Relaxed structures: BaPdP

Films of BaPdP with (11-20) faces were cut to different thicknesses. Each has the bulk's composition, and bare surfaces. Indices refer to the conventional cell of the ordered crystal (P63/mmc). The in-plane lattice was held at the bulk's, and all atoms relaxed.

BaPdP (P63/mmc), relaxed in r2SCAN:
{"group": "P6_3/mmc", "cell": {"a": 4.211, "c": 9.537}, "sites": [["Ba", "2a", 0, 0, 0], ["P", "2d", "1/3", "2/3", 0.75], ["Pd", "2c", "1/3", "2/3", 0.25]]}

BaPdP (P63/mmc), relaxed in r2SCAN+SOC:
{"group": "P6_3/mmc", "cell": {"a": 4.211, "c": 9.535}, "sites": [["Ba", "2a", 0, 0, 0], ["P", "2d", "1/3", "2/3", 0.75], ["Pd", "2c", "1/3", "2/3", 0.25]]}

The (11-20) surface of BaPdP (P63/mmc), 4.2 Å film, relaxed in r2SCAN:
12
Lattice="9.5366 0 0 0 7.2941 0 0 0 15.0792" pbc="T T F"
Ba 0 3.647 6.366
Ba 4.768 3.647 6.366
Pd 7.152 0.885 6.54
Pd 2.384 6.409 6.54
P 2.384 1.363 6.811
P 7.152 5.931 6.811
P 7.152 2.284 8.269
P 2.384 5.01 8.269
Pd 2.384 2.762 8.539
Pd 7.152 4.532 8.539
Ba 0 0 8.713
Ba 4.768 0 8.713

The (11-20) surface of BaPdP (P63/mmc), 4.2 Å film, relaxed in PBEsol:
12
Lattice="9.4137 0 0 0 7.2025 0 0 0 15.0792" pbc="T T F"
Ba 0 3.601 6.385
Ba 4.707 3.601 6.385
Pd 7.06 0.911 6.56
Pd 2.353 6.291 6.56
P 2.353 1.331 6.765
P 7.06 5.871 6.765
P 7.06 2.27 8.314
P 2.353 4.933 8.314
Pd 2.353 2.69 8.52
Pd 7.06 4.512 8.52
Ba 0 0 8.694
Ba 4.707 0 8.694

The (11-20) surface of BaPdP (P63/mmc), 4.2 Å film, relaxed in r2SCAN+SOC:
12
Lattice="9.5349 0 0 0 7.2937 0 0 0 15.0792" pbc="T T F"
Ba 0 3.647 6.367
Ba 4.767 3.647 6.367
Pd 7.151 0.888 6.542
Pd 2.384 6.406 6.542
P 2.384 1.361 6.807
P 7.151 5.932 6.807
P 7.151 2.286 8.272
P 2.384 5.008 8.272
Pd 2.384 2.759 8.537
Pd 7.151 4.535 8.537
Ba 0 0 8.712
Ba 4.767 0 8.712

The (11-20) surface of BaPdP (P63/mmc), 6.2 Å film, relaxed in r2SCAN:
18
Lattice="9.5366 0 0 0 7.2941 0 0 0 17.1584" pbc="T T F"
Ba 0 3.647 6.363
Ba 4.768 3.647 6.363
P 2.384 1.264 6.562
P 7.152 6.03 6.562
Pd 7.152 1.089 6.767
Pd 2.384 6.205 6.767
Ba 0 0 8.579
Ba 4.768 0 8.579
Pd 2.384 2.422 8.579
P 7.152 2.537 8.579
P 2.384 4.758 8.579
Pd 7.152 4.872 8.579
Pd 7.152 1.089 10.392
Pd 2.384 6.205 10.392
P 2.384 1.264 10.596
P 7.152 6.03 10.596
Ba 0 3.647 10.795
Ba 4.768 3.647 10.795

The (11-20) surface of BaPdP (P63/mmc), 6.2 Å film, relaxed in PBEsol:
18
Lattice="9.4137 0 0 0 7.2025 0 0 0 17.1584" pbc="T T F"
Ba 0 3.601 6.389
Ba 4.707 3.601 6.389
P 2.353 1.228 6.569
P 7.06 5.974 6.569
Pd 7.06 1.093 6.777
Pd 2.353 6.109 6.777
Ba 0 0 8.579
Ba 4.707 0 8.579
Pd 2.353 2.371 8.579
P 7.06 2.524 8.579
P 2.353 4.678 8.579
Pd 7.06 4.831 8.579
Pd 7.06 1.093 10.381
Pd 2.353 6.109 10.381
P 2.353 1.228 10.589
P 7.06 5.974 10.589
Ba 0 3.601 10.769
Ba 4.707 3.601 10.769

The (11-20) surface of BaPdP (P63/mmc), 6.2 Å film, relaxed in r2SCAN+SOC:
18
Lattice="9.5349 0 0 0 7.2937 0 0 0 17.1584" pbc="T T F"
Ba 0 3.647 6.363
Ba 4.767 3.647 6.363
P 2.384 1.264 6.562
P 7.151 6.029 6.562
Pd 7.151 1.088 6.767
Pd 2.384 6.206 6.767
Ba 0 0 8.579
Ba 4.767 0 8.579
Pd 2.384 2.422 8.579
P 7.151 2.536 8.579
P 2.384 4.758 8.579
Pd 7.151 4.871 8.579
Pd 7.151 1.088 10.391
Pd 2.384 6.206 10.391
P 2.384 1.264 10.596
P 7.151 6.029 10.596
Ba 0 3.647 10.795
Ba 4.767 3.647 10.795

The (11-20) surface of BaPdP (P63/mmc), 8.3 Å film, relaxed in r2SCAN:
24
Lattice="9.5366 0 0 0 7.2941 0 0 0 19.2376" pbc="T T F"
Ba 0 3.647 6.353
Ba 4.768 3.647 6.353
P 2.384 1.258 6.506
P 7.152 6.036 6.506
Pd 7.152 1.085 6.736
Pd 2.384 6.209 6.736
Ba 0 0 8.517
Ba 4.768 0 8.517
Pd 2.384 2.435 8.524
Pd 7.152 4.859 8.524
P 7.152 2.464 8.618
P 2.384 4.83 8.618
P 2.384 1.183 10.62
P 7.152 6.111 10.62
Pd 7.152 1.212 10.714
Ba 0 3.647 10.72
Ba 4.768 3.647 10.72
Pd 2.384 6.082 10.714
Pd 2.384 2.562 12.501
Pd 7.152 4.732 12.501
P 7.152 2.389 12.732
P 2.384 4.905 12.732
Ba 0 0 12.884
Ba 4.768 0 12.884

The (11-20) surface of BaPdP (P63/mmc), 8.3 Å film, relaxed in PBEsol:
24
Lattice="9.4137 0 0 0 7.2025 0 0 0 19.2376" pbc="T T F"
Ba 0 3.601 6.392
Ba 4.707 3.601 6.392
P 2.353 1.235 6.53
P 7.06 5.967 6.53
Pd 7.06 1.082 6.76
Pd 2.353 6.121 6.76
Ba 0 0 8.532
Ba 4.707 0 8.532
Pd 2.353 2.396 8.54
Pd 7.06 4.806 8.54
P 7.06 2.44 8.628
P 2.353 4.762 8.628
P 2.353 1.161 10.61
P 7.06 6.041 10.61
Pd 7.06 1.205 10.697
Ba 0 3.601 10.706
Ba 4.707 3.601 10.706
Pd 2.353 5.997 10.697
Pd 2.353 2.52 12.477
Pd 7.06 4.683 12.477
P 7.06 2.366 12.708
P 2.353 4.837 12.708
Ba 0 0 12.845
Ba 4.707 0 12.845

The (11-20) surface of BaPdP (P63/mmc), 8.3 Å film, relaxed in r2SCAN+SOC:
24
Lattice="9.5349 0 0 0 7.2937 0 0 0 19.2376" pbc="T T F"
Ba 0 3.647 6.353
Ba 4.767 3.647 6.353
P 2.384 1.257 6.507
P 7.151 6.037 6.507
Pd 7.151 1.085 6.736
Pd 2.384 6.209 6.736
Ba 0 0 8.518
Ba 4.767 0 8.518
Pd 2.384 2.435 8.524
Pd 7.151 4.858 8.524
P 7.151 2.463 8.617
P 2.384 4.831 8.617
P 2.384 1.184 10.62
P 7.151 6.11 10.62
Pd 7.151 1.212 10.714
Ba 0 3.647 10.719
Ba 4.767 3.647 10.719
Pd 2.384 6.082 10.714
Pd 2.384 2.562 12.502
Pd 7.151 4.731 12.502
P 7.151 2.39 12.73
P 2.384 4.904 12.73
Ba 0 0 12.885
Ba 4.767 0 12.885

The (11-20) surface of BaPdP (P63/mmc), 10.4 Å film, relaxed in r2SCAN:
30
Lattice="9.5366 0 0 0 7.2941 0 0 0 21.3168" pbc="T T F"
Ba 0 3.647 6.309
Ba 4.768 3.647 6.309
P 2.384 1.284 6.496
P 7.152 6.01 6.496
Pd 7.152 1.043 6.786
Pd 2.384 6.251 6.786
Ba 0 0 8.547
Ba 4.768 0 8.547
Pd 2.384 2.431 8.533
Pd 7.152 4.863 8.533
P 7.152 2.512 8.57
P 2.384 4.782 8.57
P 2.384 1.248 10.658
Pd 7.152 1.236 10.658
Ba 0 3.647 10.658
Ba 4.768 3.647 10.658
P 7.152 6.046 10.658
Pd 2.384 6.058 10.658
P 7.152 2.512 12.747
P 2.384 4.782 12.747
Ba 0 0 12.77
Ba 4.768 0 12.77
Pd 2.384 2.431 12.783
Pd 7.152 4.863 12.783
Pd 7.152 1.043 14.531
Pd 2.384 6.251 14.531
P 2.384 1.284 14.821
P 7.152 6.01 14.821
Ba 0 3.647 15.007
Ba 4.768 3.647 15.007

The (11-20) surface of BaPdP (P63/mmc), 10.4 Å film, relaxed in PBEsol:
30
Lattice="9.4137 0 0 0 7.2025 0 0 0 21.3168" pbc="T T F"
Ba 0 3.601 6.368
Ba 4.707 3.601 6.368
P 2.353 1.248 6.526
P 7.06 5.954 6.526
Pd 7.06 1.054 6.808
Pd 2.353 6.149 6.808
Pd 2.353 2.403 8.543
Pd 7.06 4.799 8.543
Ba 0 0 8.571
Ba 4.707 0 8.571
P 7.06 2.47 8.612
P 2.353 4.733 8.612
P 2.353 1.237 10.658
Pd 7.06 1.221 10.658
Ba 0 3.601 10.658
Ba 4.707 3.601 10.658
Pd 2.353 5.982 10.658
P 7.06 5.965 10.658
Ba 0 0 12.746
Ba 4.707 0 12.746
P 7.06 2.47 12.705
P 2.353 4.733 12.705
Pd 2.353 2.403 12.774
Pd 7.06 4.799 12.774
Pd 7.06 1.054 14.509
Pd 2.353 6.149 14.509
P 2.353 1.248 14.79
P 7.06 5.954 14.79
Ba 0 3.601 14.949
Ba 4.707 3.601 14.949

The (11-20) surface of BaPdP (P63/mmc), 10.4 Å film, relaxed in r2SCAN+SOC:
30
Lattice="9.5349 0 0 0 7.2937 0 0 0 21.3168" pbc="T T F"
Ba 0 3.647 6.31
Ba 4.767 3.647 6.31
P 2.384 1.283 6.497
P 7.151 6.011 6.497
Pd 7.151 1.044 6.781
Pd 2.384 6.25 6.781
Ba 0 0 8.547
Ba 4.767 0 8.547
Pd 2.384 2.433 8.532
Pd 7.151 4.861 8.532
P 7.151 2.507 8.571
P 2.384 4.787 8.571
P 2.384 1.248 10.658
Pd 7.151 1.237 10.658
Ba 0 3.647 10.658
Ba 4.767 3.647 10.658
P 7.151 6.046 10.658
Pd 2.384 6.057 10.658
P 7.151 2.507 12.746
P 2.384 4.787 12.746
Ba 0 0 12.77
Ba 4.767 0 12.77
Pd 2.384 2.433 12.784
Pd 7.151 4.861 12.784
Pd 7.151 1.044 14.535
Pd 2.384 6.25 14.535
P 2.384 1.283 14.82
P 7.151 6.011 14.82
Ba 0 3.647 15.006
Ba 4.767 3.647 15.006
